Relaxed structures: Nb3NiO8

In Nb3NiO8, every Ni atom was replaced by Pd or Pt. Each began in the structure of Nb3NiO8, and the atoms and the lattice relaxed within its symmetry.

Nb3PdO8 (Cm), unstable to distortion according to a learned potential, relaxed in PBEsol:
{"group": "Cm", "cell": {"a": 12.648, "b": 3.812, "c": 7.575, "beta": 96.25}, "sites": [["Nb", "2a", 0.1199, 0.5, 0.3966], ["Nb", "2a", 0.1629, 0.5, 0.9136], ["Nb", "2a", 0.4157, 0.5, 0.4562], ["O", "2a", 0.0776, 0, 0.4114], ["O", "2a", 0.0969, 0.5, 0.1498], ["O", "2a", 0.1186, 0, 0.9218], ["O", "2a", 0.1461, 0.5, 0.6602], ["O", "2a", 0.2687, 0.5, 0.3827], ["O", "2a", 0.3019, 0.5, 0.9826], ["O", "2a", 0.4198, 0.5, 0.6855], ["O", "2a", 0.446, 0, 0.4063], ["Pd", "2a", 0.459, 0.5, 0.9576]]}

Nb3PdO8 (Cm), unstable to distortion according to a learned potential, relaxed in r2SCAN+rVV10:
{"group": "Cm", "cell": {"a": 12.706, "b": 3.807, "c": 7.49, "beta": 98.01}, "sites": [["Nb", "2a", 0.1158, 0.5, 0.3936], ["Nb", "2a", 0.1691, 0.5, 0.917], ["Nb", "2a", 0.4111, 0.5, 0.4521], ["O", "2a", 0.0732, 0, 0.4084], ["O", "2a", 0.0909, 0.5, 0.1421], ["O", "2a", 0.1259, 0, 0.9238], ["O", "2a", 0.1501, 0.5, 0.6605], ["O", "2a", 0.2636, 0.5, 0.3779], ["O", "2a", 0.3075, 0.5, 0.9982], ["O", "2a", 0.4182, 0.5, 0.6839], ["O", "2a", 0.4423, 0, 0.4004], ["Pd", "2a", 0.4653, 0.5, 0.9664]]}

Nb3PtO8 (Cm), unstable to distortion according to a learned potential, relaxed in PBEsol:
{"group": "Cm", "cell": {"a": 12.143, "b": 3.98, "c": 6.978, "beta": 102.97}, "sites": [["Nb", "2a", 0.099, 0.5, 0.4202], ["Nb", "2a", 0.192, 0.5, 0.9766], ["Nb", "2a", 0.4027, 0.5, 0.3946], ["O", "2a", 0.0379, 0.5, 0.0644], ["O", "2a", 0.0845, 0, 0.436], ["O", "2a", 0.1513, 0.5, 0.6956], ["O", "2a", 0.1672, 0, 0.9894], ["O", "2a", 0.2294, 0.5, 0.3043], ["O", "2a", 0.3467, 0.5, 0.0365], ["O", "2a", 0.3938, 0.5, 0.6357], ["O", "2a", 0.4238, 0, 0.3567], ["Pt", "2a", 0.0048, 0, 0.0143]]}

Nb3PtO8 (Cm), unstable to distortion according to a learned potential, relaxed in r2SCAN+rVV10:
{"group": "Cm", "cell": {"a": 12.383, "b": 3.943, "c": 6.919, "beta": 101.46}, "sites": [["Nb", "2a", 0.1001, 0.5, 0.4187], ["Nb", "2a", 0.1987, 0.5, 0.9705], ["Nb", "2a", 0.3939, 0.5, 0.3968], ["O", "2a", 0.0439, 0.5, 0.0591], ["O", "2a", 0.0685, 0, 0.436], ["O", "2a", 0.1597, 0.5, 0.6903], ["O", "2a", 0.1696, 0, 0.9844], ["O", "2a", 0.2283, 0.5, 0.3034], ["O", "2a", 0.3514, 0.5, 0.0477], ["O", "2a", 0.3801, 0.5, 0.637], ["O", "2a", 0.4299, 0, 0.3705], ["Pt", "2a", 0.0088, 0, 0.0098]]}

Nb3PdO8 (Cm), held on the lattice of Nb3NiO8, relaxed in r2SCAN:
{"group": "Cm", "cell": {"a": 12.327, "b": 3.964, "c": 6.708, "beta": 106.78}, "sites": [["Nb", "2a", 0.104, 0, 0.5816], ["Nb", "2a", 0.3024, 0, 0.0375], ["Nb", "2a", 0.4112, 0, 0.6222], ["O", "2a", 0.0792, 0.5, 0.6231], ["O", "2a", 0.1066, 0, 0.3278], ["O", "2a", 0.1483, 0, 0.9364], ["O", "2a", 0.2702, 0, 0.69], ["O", "2a", 0.3251, 0.5, 0.0211], ["O", "2a", 0.3383, 0, 0.3277], ["O", "2a", 0.4335, 0.5, 0.565], ["O", "2a", 0.4589, 0, 0.9536], ["Pd", "2a", 0.4891, 0.5, 0.9896]]}

Nb3PdO8 (Cm), held on the lattice of Nb3NiO8, relaxed in PBEsol:
{"group": "Cm", "cell": {"a": 12.253, "b": 3.966, "c": 6.655, "beta": 106.81}, "sites": [["Nb", "2a", 0.1012, 0, 0.5822], ["Nb", "2a", 0.3035, 0, 0.0383], ["Nb", "2a", 0.4136, 0, 0.6291], ["O", "2a", 0.0824, 0.5, 0.6309], ["O", "2a", 0.1027, 0, 0.3248], ["O", "2a", 0.1485, 0, 0.9398], ["O", "2a", 0.27, 0, 0.6887], ["O", "2a", 0.3262, 0.5, 0.0164], ["O", "2a", 0.3394, 0, 0.3281], ["O", "2a", 0.4291, 0.5, 0.5568], ["O", "2a", 0.4612, 0, 0.9586], ["Pd", "2a", 0.4892, 0.5, 0.982]]}

Nb3PdO8 (Cm), held on the lattice of Nb3NiO8, relaxed in r2SCAN+rVV10:
{"group": "Cm", "cell": {"a": 12.279, "b": 3.96, "c": 6.688, "beta": 106.73}, "sites": [["Nb", "2a", 0.1042, 0, 0.579], ["Nb", "2a", 0.3013, 0, 0.0393], ["Nb", "2a", 0.4131, 0, 0.6265], ["O", "2a", 0.0812, 0.5, 0.6248], ["O", "2a", 0.1071, 0, 0.3244], ["O", "2a", 0.147, 0, 0.9358], ["O", "2a", 0.2706, 0, 0.6908], ["O", "2a", 0.3236, 0.5, 0.0198], ["O", "2a", 0.3385, 0, 0.3293], ["O", "2a", 0.4332, 0.5, 0.5624], ["O", "2a", 0.4593, 0, 0.9566], ["Pd", "2a", 0.4879, 0.5, 0.9871]]}
